Relaxed structures: YScGaN3

In YScGaN3, every Sc atom was replaced by Al or In. Each began in the structure of YScGaN3, and the atoms and the lattice relaxed within its symmetry.

YAlGaN3 (Imm2), unstable to distortion according to a learned potential, relaxed in r2SCAN (VASP):
{"group": "Imm2", "cell": {"a": 3.076, "b": 4.605, "c": 9.281}, "sites": [["Al", "2a", 0, 0, 0.6679], ["Ga", "2a", 0, 0, 0.3273], ["N", "2b", 0, 0.5, 0.0122], ["N", "2b", 0, 0.5, 0.3098], ["N", "2b", 0, 0.5, 0.6864], ["Y", "2a", 0, 0, 0.9963]]}

YInGaN3 (Imm2), unstable to distortion according to a learned potential, relaxed in r2SCAN (VASP):
{"group": "Imm2", "cell": {"a": 3.24, "b": 4.754, "c": 9.623}, "sites": [["Ga", "2a", 0, 0, 0.3318], ["In", "2a", 0, 0, 0.6688], ["N", "2b", 0, 0.5, 0.3282], ["N", "2b", 0, 0.5, 0.6851], ["N", "2b", 0, 0.5, 0.9869], ["Y", "2a", 0, 0, 0.9991]]}

YInGaN3 (Imm2), unstable to distortion according to a learned potential, relaxed in r2SCAN+rVV10 (VASP):
{"group": "Imm2", "cell": {"a": 3.235, "b": 4.739, "c": 9.601}, "sites": [["Ga", "2a", 0, 0, 0.3321], ["In", "2a", 0, 0, 0.6687], ["N", "2b", 0, 0.5, 0.3281], ["N", "2b", 0, 0.5, 0.685], ["N", "2b", 0, 0.5, 0.9867], ["Y", "2a", 0, 0, 0.9993]]}

YAlGaN3 (Imm2), held on the lattice of YScGaN3, relaxed in r2SCAN (VASP):
{"group": "Imm2", "cell": {"a": 3.209, "b": 4.694, "c": 9.554}, "sites": [["Al", "2a", 0, 0, 0.6663], ["Ga", "2a", 0, 0, 0.3186], ["N", "2b", 0, 0.5, 0.0217], ["N", "2b", 0, 0.5, 0.3131], ["N", "2b", 0, 0.5, 0.6869], ["Y", "2a", 0, 0, 0.9934]]}

YAlGaN3 (Imm2), held on the lattice of YScGaN3, relaxed in PBEsol (VASP):
{"group": "Imm2", "cell": {"a": 3.196, "b": 4.663, "c": 9.493}, "sites": [["Al", "2a", 0, 0, 0.6662], ["Ga", "2a", 0, 0, 0.3204], ["N", "2b", 0, 0.5, 0.0201], ["N", "2b", 0, 0.5, 0.3135], ["N", "2b", 0, 0.5, 0.6862], ["Y", "2a", 0, 0, 0.9936]]}
